Computed properties of Hf3Mo2WN6 (R32)

This crystal was modelled from ZrWN2 (P3m1; itself made from NbN by substitution) by replacing Zr by Hf, then replacing 66.7% of the W by Mo in an ordered pattern.

Our DFT code relaxed the cell in r2SCAN, with our DFT code's soft PAW datasets, plane waves to 500 eV, Gaussian smearing of 0.1 eV. A copy was also relaxed with the machine-learned potential PET-MAD-S 1.6 and BEEF-vdW (VASP).

Computing times, on virtual CPUs of a shared Intel Xeon server
Method | k-points | One run
r2SCAN (our DFT code) | 6×6×6 | 4 min on 1 CPU
BEEF-vdW (VASP) | 6×6×6 | not given
r2SCAN+SOC (our DFT code) | 6×6×6 | 4.6 min on 2 CPUs
PET-MAD-S 1.6 | n/a | under 1 s on 1 CPU
One run is the wall time to compute the 12-atom cell from scratch, at fixed geometry with those k-points, plus any analysis of its bands, orbitals and charges, which differs between methods.

BEEF-vdW is a GGA with nonlocal correlation for dispersion forces, fitted with surface chemistry in mind. The density of states is a broadened average over interpolated bands, and can be 20% or more from the value at the Fermi level itself.

Formation energy (eV/atom): r2SCAN gives −0.976, PET-MAD-S 1.6 gives −0.964, BEEF-vdW gives −0.787
Volume per atom (Å³): r2SCAN gives 12.60, PET-MAD-S 1.6 gives 12.56, BEEF-vdW gives 12.81
Density of states within 0.4 eV of E_F (states/eV per atom): r2SCAN gives 0.40, BEEF-vdW gives 0.44

It has no band gap in r2SCAN, and the states at the Fermi level are mainly Mo d and W d.

At 0 K, r2SCAN finds it unstable, with imaginary vibration at the zone centre (down to 114i cm⁻¹).

{"space_group": "R32 (No. 155, hexagonal axes)", "abc_angstrom": [6.284, 6.284, 13.263], "angles": [90, 90, 120], "sites": [["N", "3a", 0, 0, 0], ["N", "6c", 0, 0, 0.3373], ["N", "9e", 0, 0.3235, 0.5], ["Hf", "9d", 0, 0.3311, 0], ["Mo", "6c", 0, 0, 0.1693], ["W", "3b", 0, 0, 0.5]]}